Crystal record: CsTaCl3 (P63/mmc)

CsTaCl3 was derived from CsVCl3 (P63/mmc) by replacing V by Ta.

The geometry is from PBEsol (Quantum ESPRESSO, 50 Ry cutoff) under symmetry constraints. Values from the machine-learned potential MACE-MPA-0 follow a separate relaxation.

Computing times, on virtual CPUs of a shared AMD EPYC server
Method | k-points | One run
PBEsol (Quantum ESPRESSO) | 5×5×5 | 1.9 min on 4 CPUs
rSCAN (VASP) | 5×5×5 | not given
TASK (VASP) | 5×5×5 | not given
HSE06 (VASP) | 3×3×3 | not given
MACE-MPA-0 | n/a | under 1 s on 1 CPU
One run is the wall time to compute the 10-atom cell from scratch, at fixed geometry with those k-points, plus any analysis of its bands, orbitals and charges, which differs between methods.

A machine-learned potential finds that this structure, once disturbed, distorts and gains at least 20 meV per atom. The density of states is a broadened average over interpolated bands, and can be 20% or more from the value at the Fermi level itself. A review of the runs doubts the density of states, as the k-mesh, or the interpolation on it, may be too coarse. A review of the runs doubts the density of states, as the k-points may have missed a band edge, or a crossing of bands.

{"space_group": "P63/mmc (No. 194)", "abc_angstrom": [7.665, 7.665, 5.185], "angles": [90, 90, 120], "sites": [["Cl", "6h", 0.1655, 0.3309, 0.25], ["Ta", "2a", 0, 0, 0], ["Cs", "2d", 0.6667, 0.3333, 0.25]]}

At 0 K, MACE-MPA-0 finds it unstable, with imaginary vibration at the zone centre (down to 40i cm⁻¹).

Property | PBEsol | MACE-MPA-0
Formation energy (eV/atom) | −1.326 | −1.302
Volume per atom (Å³) | 26.38 | 27.82
Bulk modulus (GPa) | n/a | 18
Density of states at E_F (states/eV per atom) | 0.06 | n/a

It has no band gap in PBEsol, and the states at the Fermi level are mainly Ta d. With 7×7×7 k-points in place of 5×5×5, PBEsol gives a density of states at E_F of 0.12 states/eV per atom.